Relaxed structures: CaPd4Ge2

Films of CaPd4Ge2 with (001) faces were cut to different thicknesses. Each has the bulk's composition, and bare surfaces. Indices refer to the conventional cell of the ordered crystal (P42/mnm). The in-plane lattice was held at the bulk's, and all atoms relaxed.

CaPd4Ge2 (P42/mnm), relaxed in PBEsol:
{"group": "P4_2/mnm", "cell": {"a": 7.809, "c": 3.857}, "sites": [["Ca", "2a", 0, 0, 0], ["Ge", "4f", 0.225, 0.775, 0.5], ["Pd", "8i", 0.0785, 0.3305, 0.5]]}

The (001) surface of CaPd4Ge2 (P42/mnm), 3.9 Å film, relaxed in r2SCAN:
14
Lattice="7.9173 0 0 0 7.9173 0 0 0 14.9285" pbc="T T F"
Ge 2.239 2.239 6.363
Ge 5.678 5.678 6.363
Ca 0 0 6.556
Pd 4.523 1.488 6.722
Pd 6.43 3.394 6.722
Pd 1.488 4.523 6.722
Pd 3.394 6.43 6.722
Pd 2.471 0.565 8.207
Pd 0.565 2.471 8.207
Pd 7.352 5.446 8.207
Pd 5.446 7.352 8.207
Ca 3.959 3.959 8.373
Ge 6.198 1.72 8.566
Ge 1.72 6.198 8.566

The (001) surface of CaPd4Ge2 (P42/mnm), 3.9 Å film, relaxed in PBEsol:
14
Lattice="7.8089 0 0 0 7.8089 0 0 0 14.9285" pbc="T T F"
Ge 2.224 2.224 6.345
Ge 5.585 5.585 6.345
Ca 0 0 6.573
Pd 4.488 1.437 6.7
Pd 6.372 3.321 6.7
Pd 1.437 4.488 6.7
Pd 3.321 6.372 6.7
Pd 2.468 0.584 8.229
Pd 0.584 2.468 8.229
Pd 7.225 5.341 8.229
Pd 5.341 7.225 8.229
Ca 3.904 3.904 8.356
Ge 6.128 1.681 8.584
Ge 1.681 6.128 8.584

The (001) surface of CaPd4Ge2 (P42/mnm), 5.8 Å film, relaxed in r2SCAN:
21
Lattice="7.9173 0 0 0 7.9173 0 0 0 16.8571" pbc="T T F"
Ca 0 0 6.518
Ge 2.18 2.18 6.486
Ge 5.738 5.738 6.486
Pd 4.506 1.419 6.658
Pd 6.498 3.411 6.658
Pd 1.419 4.506 6.658
Pd 3.411 6.498 6.658
Pd 2.534 0.587 8.429
Ge 6.163 1.754 8.429
Pd 0.587 2.534 8.429
Ca 3.959 3.959 8.429
Pd 7.33 5.383 8.429
Ge 1.754 6.163 8.429
Pd 5.383 7.33 8.429
Pd 4.506 1.419 10.199
Pd 6.498 3.411 10.199
Pd 1.419 4.506 10.199
Pd 3.411 6.498 10.199
Ca 0 0 10.339
Ge 2.18 2.18 10.371
Ge 5.738 5.738 10.371

The (001) surface of CaPd4Ge2 (P42/mnm), 5.8 Å film, relaxed in PBEsol:
21
Lattice="7.8089 0 0 0 7.8089 0 0 0 16.8571" pbc="T T F"
Ca 0 0 6.514
Ge 2.163 2.163 6.467
Ge 5.646 5.646 6.467
Pd 4.469 1.371 6.641
Pd 6.438 3.34 6.641
Pd 1.371 4.469 6.641
Pd 3.34 6.438 6.641
Pd 2.524 0.601 8.429
Ge 6.092 1.717 8.429
Pd 0.601 2.524 8.429
Ca 3.904 3.904 8.429
Pd 7.208 5.285 8.429
Ge 1.717 6.092 8.429
Pd 5.285 7.208 8.429
Pd 4.469 1.371 10.216
Pd 6.438 3.34 10.216
Pd 1.371 4.469 10.216
Pd 3.34 6.438 10.216
Ca 0 0 10.343
Ge 2.163 2.163 10.39
Ge 5.646 5.646 10.39

The (001) surface of CaPd4Ge2 (P42/mnm), 7.7 Å film, relaxed in r2SCAN:
28
Lattice="7.9173 0 0 0 7.9173 0 0 0 18.7856" pbc="T T F"
Ge 2.204 2.204 6.476
Ge 5.714 5.714 6.476
Ca 0 0 6.603
Pd 4.505 1.414 6.663
Pd 6.504 3.413 6.663
Pd 1.414 4.505 6.663
Pd 3.413 6.504 6.663
Pd 2.558 0.587 8.427
Pd 0.587 2.558 8.427
Ca 3.959 3.959 8.364
Pd 7.331 5.36 8.427
Pd 5.36 7.331 8.427
Ge 6.141 1.777 8.463
Ge 1.777 6.141 8.463
Ge 2.182 2.182 10.323
Ge 5.735 5.735 10.323
Ca 0 0 10.422
Pd 4.545 1.401 10.359
Pd 6.516 3.372 10.359
Pd 1.401 4.545 10.359
Pd 3.372 6.516 10.359
Pd 2.545 0.546 12.122
Pd 0.546 2.545 12.122
Pd 7.371 5.372 12.122
Pd 5.372 7.371 12.122
Ca 3.959 3.959 12.182
Ge 6.162 1.755 12.309
Ge 1.755 6.162 12.309

The (001) surface of CaPd4Ge2 (P42/mnm), 7.7 Å film, relaxed in PBEsol:
28
Lattice="7.8089 0 0 0 7.8089 0 0 0 18.7856" pbc="T T F"
Ge 2.193 2.193 6.448
Ge 5.616 5.616 6.448
Ca 0 0 6.594
Pd 4.471 1.368 6.637
Pd 6.441 3.338 6.637
Pd 1.368 4.471 6.637
Pd 3.338 6.441 6.637
Pd 2.548 0.597 8.423
Pd 0.597 2.548 8.423
Ca 3.904 3.904 8.371
Pd 7.212 5.261 8.423
Pd 5.261 7.212 8.423
Ge 6.062 1.747 8.462
Ge 1.747 6.062 8.462
Ge 2.158 2.158 10.323
Ge 5.651 5.651 10.323
Ca 0 0 10.414
Pd 4.502 1.356 10.363
Pd 6.453 3.307 10.363
Pd 1.356 4.502 10.363
Pd 3.307 6.453 10.363
Pd 2.537 0.567 12.149
Pd 0.567 2.537 12.149
Pd 7.242 5.272 12.149
Pd 5.272 7.242 12.149
Ca 3.904 3.904 12.191
Ge 6.097 1.712 12.338
Ge 1.712 6.097 12.338

The (001) surface of CaPd4Ge2 (P42/mnm), 9.6 Å film, relaxed in r2SCAN:
35
Lattice="7.9173 0 0 0 7.9173 0 0 0 20.7142" pbc="T T F"
Ge 2.199 2.199 6.47
Ge 5.718 5.718 6.47
Ca 0 0 6.582
Pd 4.509 1.414 6.648
Pd 6.503 3.408 6.648
Pd 1.414 4.509 6.648
Pd 3.408 6.503 6.648
Pd 2.568 0.595 8.434
Ge 6.146 1.771 8.444
Pd 0.595 2.568 8.434
Ca 3.959 3.959 8.403
Pd 7.322 5.35 8.434
Ge 1.771 6.146 8.444
Pd 5.35 7.322 8.434
Ca 0 0 10.357
Pd 4.551 1.369 10.357
Ge 2.166 2.166 10.357
Pd 6.548 3.366 10.357
Pd 1.369 4.551 10.357
Ge 5.751 5.751 10.357
Pd 3.366 6.548 10.357
Pd 2.568 0.595 12.28
Ge 6.146 1.771 12.27
Pd 0.595 2.568 12.28
Ca 3.959 3.959 12.311
Pd 7.322 5.35 12.28
Ge 1.771 6.146 12.27
Pd 5.35 7.322 12.28
Ca 0 0 14.133
Pd 4.509 1.414 14.066
Pd 6.503 3.408 14.066
Pd 1.414 4.509 14.066
Pd 3.408 6.503 14.066
Ge 2.199 2.199 14.244
Ge 5.718 5.718 14.244

The (001) surface of CaPd4Ge2 (P42/mnm), 9.6 Å film, relaxed in PBEsol:
35
Lattice="7.8089 0 0 0 7.8089 0 0 0 20.7142" pbc="T T F"
Ge 2.185 2.185 6.441
Ge 5.624 5.624 6.441
Ca 0 0 6.572
Pd 4.476 1.364 6.615
Pd 6.445 3.333 6.615
Pd 1.364 4.476 6.615
Pd 3.333 6.445 6.615
Pd 2.559 0.607 8.427
Ge 6.067 1.742 8.438
Pd 0.607 2.559 8.427
Ca 3.904 3.904 8.402
Pd 7.202 5.25 8.427
Ge 1.742 6.067 8.438
Pd 5.25 7.202 8.427
Ca 0 0 10.357
Pd 4.505 1.327 10.357
Ge 2.139 2.139 10.357
Pd 6.481 3.304 10.357
Pd 1.327 4.505 10.357
Ge 5.67 5.67 10.357
Pd 3.304 6.481 10.357
Pd 2.559 0.607 12.287
Ge 6.067 1.742 12.276
Pd 0.607 2.559 12.287
Ca 3.904 3.904 12.312
Pd 7.202 5.25 12.287
Ge 1.742 6.067 12.276
Pd 5.25 7.202 12.287
Ca 0 0 14.142
Pd 4.476 1.364 14.099
Pd 6.445 3.333 14.099
Pd 1.364 4.476 14.099
Pd 3.333 6.445 14.099
Ge 2.185 2.185 14.273
Ge 5.624 5.624 14.273
